Relaxed structures: Pu2Pt2Sn

In Pu2Pt2Sn, every Sn atom was replaced by Ga, Ge, In or Pb. Each began in the structure of Pu2Pt2Sn, and the atoms and the lattice relaxed within its symmetry.

Pu2Pt2Sn (P4/mbm), spin-polarized, relaxed in PBEsol:
{"group": "P4/mbm", "cell": {"a": 7.547, "c": 3.774}, "sites": [["Pt", "4g", 0.1301, 0.6301, 0], ["Pu", "4h", 0.1731, 0.3269, 0.5], ["Sn", "2a", 0, 0, 0]]}

Pu2Pt2Sn (P4/mbm), spin-polarized, relaxed in LDA:
{"group": "P4/mbm", "cell": {"a": 7.481, "c": 3.734}, "sites": [["Pt", "4g", 0.1303, 0.6303, 0], ["Pu", "4h", 0.1729, 0.3271, 0.5], ["Sn", "2a", 0, 0, 0]]}

Pu2Pt2Sn (P4/mbm), spin-polarized, relaxed in r2SCAN:
{"group": "P4/mbm", "cell": {"a": 7.725, "c": 3.821}, "sites": [["Pt", "4g", 0.1283, 0.6283, 0], ["Pu", "4h", 0.1755, 0.3245, 0.5], ["Sn", "2a", 0, 0, 0]]}

Pu2Pt2Sn (P4/mbm), spin-polarized, relaxed in HSE06:
{"group": "P4/mbm", "cell": {"a": 7.817, "c": 3.782}, "sites": [["Pt", "4g", 0.1268, 0.6268, 0], ["Pu", "4h", 0.1768, 0.3232, 0.5], ["Sn", "2a", 0, 0, 0]]}

Pu2Pt2Ga (P4/mbm), spin-polarized, not the ground state, relaxed in LDA:
{"group": "P4/mbm", "cell": {"a": 7.225, "c": 3.811}, "sites": [["Ga", "2a", 0, 0, 0], ["Pt", "4g", 0.1352, 0.6352, 0], ["Pu", "4h", 0.1717, 0.3283, 0.5]]}

Pu2Pt2Ga (P4/mbm), spin-polarized, not the ground state, relaxed in r2SCAN:
{"group": "P4/mbm", "cell": {"a": 7.504, "c": 3.862}, "sites": [["Ga", "2a", 0, 0, 0], ["Pt", "4g", 0.1311, 0.6311, 0], ["Pu", "4h", 0.1767, 0.3233, 0.5]]}

Pu2Pt2Ga (P4/mbm), spin-polarized, not the ground state, relaxed in HSE06:
{"group": "P4/mbm", "cell": {"a": 7.614, "c": 3.834}, "sites": [["Ga", "2a", 0, 0, 0], ["Pt", "4g", 0.1296, 0.6296, 0], ["Pu", "4h", 0.1766, 0.3234, 0.5]]}

Pu2Pt2Ge (P4/mbm), spin-polarized, not the ground state, relaxed in LDA:
{"group": "P4/mbm", "cell": {"a": 7.225, "c": 3.807}, "sites": [["Ge", "2a", 0, 0, 0], ["Pt", "4g", 0.1322, 0.6322, 0], ["Pu", "4h", 0.1752, 0.3248, 0.5]]}

Pu2Pt2Ge (P4/mbm), spin-polarized, not the ground state, relaxed in r2SCAN:
{"group": "P4/mbm", "cell": {"a": 7.525, "c": 3.837}, "sites": [["Ge", "2a", 0, 0, 0], ["Pt", "4g", 0.129, 0.629, 0], ["Pu", "4h", 0.1786, 0.3214, 0.5]]}

Pu2Pt2In (P4/mbm), spin-polarized, not the ground state, relaxed in PBEsol:
{"group": "P4/mbm", "cell": {"a": 7.594, "c": 3.73}, "sites": [["In", "2a", 0, 0, 0], ["Pt", "4g", 0.1323, 0.6323, 0], ["Pu", "4h", 0.1703, 0.3297, 0.5]]}

Pu2Pt2In (P4/mbm), spin-polarized, not the ground state, relaxed in LDA:
{"group": "P4/mbm", "cell": {"a": 7.514, "c": 3.697}, "sites": [["In", "2a", 0, 0, 0], ["Pt", "4g", 0.133, 0.633, 0], ["Pu", "4h", 0.1697, 0.3303, 0.5]]}

Pu2Pt2In (P4/mbm), spin-polarized, not the ground state, relaxed in r2SCAN:
{"group": "P4/mbm", "cell": {"a": 7.754, "c": 3.793}, "sites": [["In", "2a", 0, 0, 0], ["Pt", "4g", 0.1299, 0.6299, 0], ["Pu", "4h", 0.1736, 0.3264, 0.5]]}

Pu2Pt2In (P4/mbm), spin-polarized, not the ground state, relaxed in HSE06:
{"group": "P4/mbm", "cell": {"a": 7.83, "c": 3.779}, "sites": [["In", "2a", 0, 0, 0], ["Pt", "4g", 0.1287, 0.6287, 0], ["Pu", "4h", 0.1737, 0.3263, 0.5]]}

Pu2Pt2Pb (P4/mbm), spin-polarized, relaxed in LDA:
{"group": "P4/mbm", "cell": {"a": 7.642, "c": 3.664}, "sites": [["Pb", "2a", 0, 0, 0], ["Pt", "4g", 0.1279, 0.6279, 0], ["Pu", "4h", 0.1728, 0.3272, 0.5]]}

Pu2Pt2Pb (P4/mbm), spin-polarized, relaxed in r2SCAN:
{"group": "P4/mbm", "cell": {"a": 7.875, "c": 3.769}, "sites": [["Pb", "2a", 0, 0, 0], ["Pt", "4g", 0.1258, 0.6258, 0], ["Pu", "4h", 0.1749, 0.3251, 0.5]]}

Pu2Pt2Pb (P4/mbm), spin-polarized, relaxed in HSE06:
{"group": "P4/mbm", "cell": {"a": 7.953, "c": 3.736}, "sites": [["Pb", "2a", 0, 0, 0], ["Pt", "4g", 0.1247, 0.6247, 0], ["Pu", "4h", 0.176, 0.324, 0.5]]}
